Computed properties of CaAl2Te4 (I422)

The starting structure is a calculated one from the Alexandria database (agm002133309).

VASP relaxed the cell in HSE06, with PBE PAW potentials (Al, Ca_sv, Te_GW), a 450 eV cutoff, Gaussian smearing of 0.02 eV, 25% exact exchange screened at 0.2 1/Å, and energies, forces and stresses corrected to twice the k-points along each axis by r2SCAN's change. A copy was also relaxed with r2SCAN (VASP) and the machine-learned potential PET-OMAD-S.

Computing times, on virtual CPUs of a shared AMD EPYC server
Method | k-points | One run
HSE06 (VASP) | 3×3×3 | not given
r2SCAN (VASP) | 5×5×5 | not given
MS2 (GPAW) | 5×5×5 | 5.8 min on 2 CPUs
LMBJ (VASP) | 5×5×5 | not given
CAM-B3LYP (VASP) | 3×3×3 | not given
PET-OMAD-S | n/a | under 1 s on 1 CPU
One run is the wall time to compute the 7-atom cell from scratch, at fixed geometry with those k-points, plus any analysis of its bands, orbitals and charges, which differs between methods. Semilocal runs correct the energies, forces and stresses of HSE06 (VASP) for a coarse k-mesh, and a single run's time leaves them out.

Spin-orbit coupling is left out of the properties listed below, though the crystal holds Te. The HSE06 k-mesh is coarse, which can put its gap about 0.05 eV off.

Property | HSE06 | r2SCAN | PET-OMAD-S
Band gap (eV) | 2.07 | 1.78 | n/a
Formation energy (eV/atom) | −0.912 | −0.914 | −0.740
Volume per atom (Å³) | 31.65 | 32.11 | 30.27
Bulk modulus (GPa) | n/a | n/a | 29

In HSE06 the gap is indirect; the valence edge is mainly Te p. CAM-B3LYP typically makes a semiconductor's gap 2.5 eV too wide. The hybrid CAM-B3LYP in the program VASP disagrees on the band gap, giving 4.61 eV. PBEsol in the program GPAW disagrees on the band gap, giving 1.21 eV.

At 0 K, PBEsol in the program GPAW finds no imaginary vibration at the zone centre.

The crystal is tetragonal (I422). Its primitive cell in JSON:
{"lattice_angstrom": [[-6.658, 0.0347, 0.0], [3.2797, -5.7943, 0.0], [1.6892, 2.8798, 5.7606]], "species": ["Al", "Al", "Ca", "Te", "Te", "Te", "Te"], "fractional": [[0.5, 0.0, 0.5], [0.0, 0.5, 0.5], [0.0, 0.0, 0.0], [0.9259, 0.4259, 0.8519], [0.4259, 0.5741, 0.5], [0.5741, 0.0741, 0.1481], [0.0741, 0.9259, 0.5]]}